Computed properties of SrAlSiP3 (P21)

SrAlSiP3 was derived from SrAlSiN3 (P21) by replacing N by P.

How was it computed?
Our DFT code relaxed the cell in r2SCAN, with our DFT code's soft PAW datasets, plane waves to 500 eV, Gaussian smearing of 0.02 eV. That geometry also served for the hybrid HSE06 (our DFT code). A copy was also relaxed with PBEsol (our DFT code).

Computing times, on virtual CPUs of a shared AMD EPYC server
Method | k-points | One run
r2SCAN (our DFT code) | 5×5×5 | 96 s on 1 CPU
PBEsol (our DFT code) | 5×5×5 | 52 s on 1 CPU
TPSS (VASP) | 5×5×5 | not given
r2SCANh (VASP) | 3×3×3 | not given
HSE06 (our DFT code) | 3×3×3 | 59 s on 1 CPU
One run is the wall time to compute the 12-atom cell from scratch, at fixed geometry with those k-points, plus any analysis of its bands, orbitals and charges, which differs between methods.

The formation energy's elemental references include orthorhombic P.

Where are the atoms?
The crystal is monoclinic (P21). Its primitive cell in extended XYZ format, in Å:
12
Lattice="7.2179 0 0.1172 0 6.2992 0 -3.446 0 6.1162" pbc="T T T"
P -0.889 3.941 3.591
P 4.661 0.791 2.642
P 0.807 0.247 1.499
P 2.965 3.396 4.735
P -0.015 0.728 5.137
P 3.787 3.878 1.096
Al 0.671 2.962 5.064
Al 3.1 6.112 1.169
Si -0.605 6.149 3.181
Si 4.377 2.999 3.052
Sr 0.804 3.331 1.107
Sr 2.968 0.181 5.127

What is known of its stability?
At 0 K, r2SCAN finds no imaginary vibration at the zone centre.

What does the calculation predict?
Property | r2SCAN | HSE06 | PBEsol
Band gap (eV) | 1.95 | 2.40 | 1.53
Formation energy (eV/atom) | −0.730 | n/a | −0.595
Volume per atom (Å³) | 23.39 | n/a | 23.06
Mean static permittivity | 12.2 | n/a | 14.0
Bulk modulus (GPa) | n/a | n/a | 66
Harmonic-mean electron mass (m_e) | 0.666 | n/a | 0.621

In r2SCAN the gap is nearly direct; the valence edge is mainly P p. Local-orbital vdW-DF2 in the program SIESTA disagrees on the volume per atom, giving 25.25 Å³.